Relaxed structures: HgSe

Films of HgSe with (110) faces were cut to different thicknesses. Each has the bulk's composition, and bare surfaces. The in-plane lattice was held at the bulk's, and all atoms relaxed.

The (110) surface of HgSe (F-43m), 6.6 Å film, relaxed in PBEsol (VASP):
6
Lattice="6.1459 0 0 0 4.3458 0 0 0 17.3795" pbc="T T F"
Se 4.598 0 6.346
Hg 3.334 2.173 6.991
Hg 5.849 0 8.69
Se 1.332 2.173 8.69
Hg 3.334 2.173 10.389
Se 4.598 0 11.033

The (110) surface of HgSe (F-43m), 8.8 Å film, relaxed in PBEsol (VASP):
8
Lattice="6.1459 0 0 0 4.3458 0 0 0 19.5692" pbc="T T F"
Se 4.482 0 6.309
Hg 3.338 2.173 7.196
Hg 0.003 0 8.298
Se 1.396 2.173 8.912
Se 4.469 0 10.657
Hg 3.076 2.173 11.271
Hg 0.265 0 12.373
Se 1.409 2.173 13.26

The (110) surface of HgSe (F-43m), 10.9 Å film, relaxed in PBEsol (VASP):
10
Lattice="6.1459 0 0 0 4.3458 0 0 0 21.759" pbc="T T F"
Se 4.598 0 6.345
Hg 3.388 2.173 7.088
Hg 6 0 8.566
Se 1.405 2.173 8.765
Se 4.582 0 10.879
Hg 3.047 2.173 10.879
Se 1.405 2.173 12.994
Hg 6 0 13.193
Hg 3.388 2.173 14.671
Se 4.598 0 15.414

The (110) surface of HgSe (F-43m), 13.1 Å film, relaxed in PBEsol (VASP):
12
Lattice="6.1459 0 0 0 4.3458 0 0 0 23.9487" pbc="T T F"
Se 4.533 0 6.339
Hg 3.368 2.173 7.185
Hg 6.111 0 8.413
Se 1.42 2.173 8.898
Se 4.545 0 10.74
Hg 3.069 2.173 11.139
Hg 6.142 0 12.809
Se 1.472 2.173 13.209
Se 4.493 0 15.051
Hg 3.038 2.173 15.536
Hg 0.295 0 16.764
Se 1.46 2.173 17.61
